Na2BaSnBr6 (R3)

This crystal was built from Na2CaSnBr6 (R3) by replacing Ca by Ba.

We optimised the atoms and lattice with plane-wave r2SCAN in our DFT code, keeping the symmetry. We then ran the hybrid HSE06 (our DFT code) on the result. For comparison we relaxed it with PBEsol (our DFT code) and the machine-learned potential MACE-MPA-0.

Computing times, on virtual CPUs of a shared AMD EPYC server
Method | k-points | One run
r2SCAN (our DFT code) | 5×5×5 | 2.1 min on 1 CPU
PBEsol (our DFT code) | 5×5×5 | 62 s on 1 CPU
HLE17 (VASP) | 5×5×5 | not given
r2SCAN+SOC (our DFT code) | 5×5×5 | 2.1 min on 2 CPUs
revM11 (VASP) | 3×3×3 | not given
HSE06 (our DFT code) | 3×3×3 | 51 s on 2 CPUs
MACE-MPA-0 | n/a | under 1 s on 1 CPU
One run is the wall time to compute the 10-atom cell from scratch, at fixed geometry with those k-points, plus any analysis of its bands, orbitals and charges, which differs between methods.

The formation energy's elemental references include the Br2 molecule.

Trigonal, R3 (No. 146, hexagonal axes), with a = 7.690 Å, c = 20.161 Å
Na 3a (0, 0, 0.9958), 3a (0, 0, 0.5052)
Ba 3a (0, 0, 0.7066)
Br 9b (0.2664, 0.3077, 0.0996), 9b (0.0170, 0.3677, 0.2622)
Sn 3a (0, 0, 0.1954)

Ba has 6 Br at 3.22 to 3.26 Å; Na has 6 Br at 2.90 to 3.05 Å; Sn has 6 Br at 2.95 to 3.07 Å.

At 0 K, r2SCAN finds no imaginary vibration at the zone centre.

Band gap (eV): r2SCAN gives 3.78, HSE06 gives 4.27, PBEsol gives 3.38
Formation energy (eV/atom): r2SCAN gives −1.801, PBEsol gives −1.625, MACE-MPA-0 gives −1.663
Volume per atom (Å³): r2SCAN gives 34.41, PBEsol gives 33.63, MACE-MPA-0 gives 35.74
Mean static permittivity: r2SCAN gives 10.7, PBEsol gives 10.0
Bulk modulus (GPa): PBEsol gives 17, MACE-MPA-0 gives 15
Harmonic-mean electron mass (m_e): r2SCAN gives 1.372, PBEsol gives 1.400
Mean electronic permittivity: r2SCAN gives 3.34, PBEsol gives 3.64
Shear modulus (GPa): PBEsol gives 5, MACE-MPA-0 gives 6

In r2SCAN the gap is nearly direct; the valence edge is mainly Br p and Sn s. revM11 typically makes a semiconductor's gap 4.3 eV too wide. The hybrid revM11 in the program VASP disagrees on the band gap, giving 8.60 eV.